Computed properties of SbVO4 (Pbcn)

SbVO4 was derived from BiVO4 (Pbcn) by replacing Bi by Sb.

Structure relaxed by HSE06 in the program VASP. Also run on that structure: MS-PBEl (VASP). Relaxed separately: r2SCAN (VASP) and the machine-learned potential MACE-MPA-0.

Computing times, on virtual CPUs of a shared Intel Xeon server
Method | k-points | One run
HSE06 (VASP) | 3×1×3 | 9.2 min on 16 CPUs
r2SCAN (VASP) | 4×2×4 | 3.1 min on 6 CPUs
MS-PBEl (VASP) | 4×2×4 | 4.6 min on 4 CPUs
M06-SX (VASP) | 2×1×2 | 6 min on 8 CPUs
MACE-MPA-0 | n/a | under 1 s on 1 CPU
One run is the wall time to compute the 24-atom cell from scratch, at fixed geometry with those k-points, plus any analysis of its bands, orbitals and charges, which differs between methods. Semilocal runs correct the energies, forces and stresses of HSE06 (VASP) for a coarse k-mesh, and a single run's time leaves them out.

A machine-learned potential finds that this structure, once disturbed, distorts and gains at least 36 meV per atom. Spin-orbit coupling is left out of the properties listed below, though the crystal holds Sb. MS-PBEl is a meta-GGA “made simple”, meant for molecules on metals. MS-PBEl typically makes a semiconductor's gap 0.7 eV too narrow. The HSE06 k-mesh is coarse, which can put its gap about 0.1 eV off.

data_SbVO4
_symmetry_space_group_name_H-M 'Pbcn'
_symmetry_Int_Tables_number 60
_cell_length_a 4.991
_cell_length_b 12.336
_cell_length_c 5.313
_cell_angle_alpha 90
_cell_angle_beta 90
_cell_angle_gamma 90
loop_
_atom_site_label
_atom_site_fract_x
_atom_site_fract_y
_atom_site_fract_z
O1 0.3642 0.1849 0.0397
O2 0.2291 0.0325 0.4135
V1 0 0.6075 0.25
Sb1 0 0.0915 0.75

V has 4 O at 1.62 to 1.85 Å; Sb has 4 O at 2.10 to 2.24 Å.

Band gap (eV): HSE06 gives 3.41, r2SCAN gives 2.29, MS-PBEl gives 2.43
Formation energy (eV/atom): HSE06 gives −1.922, r2SCAN gives −2.052
Volume per atom (Å³): HSE06 gives 13.63, r2SCAN gives 13.27, MACE-MPA-0 gives 14.07
Harmonic-mean hole mass (m_e): r2SCAN gives 1.08

In VASP, PBEsol gives a harmonic-mean hole mass of 0.89 m_e (while in GPAW it gives 1.21 m_e).

A sample of this composition has been made, with a cell that fits P42/mnm (quoted by Hiroi, 2015).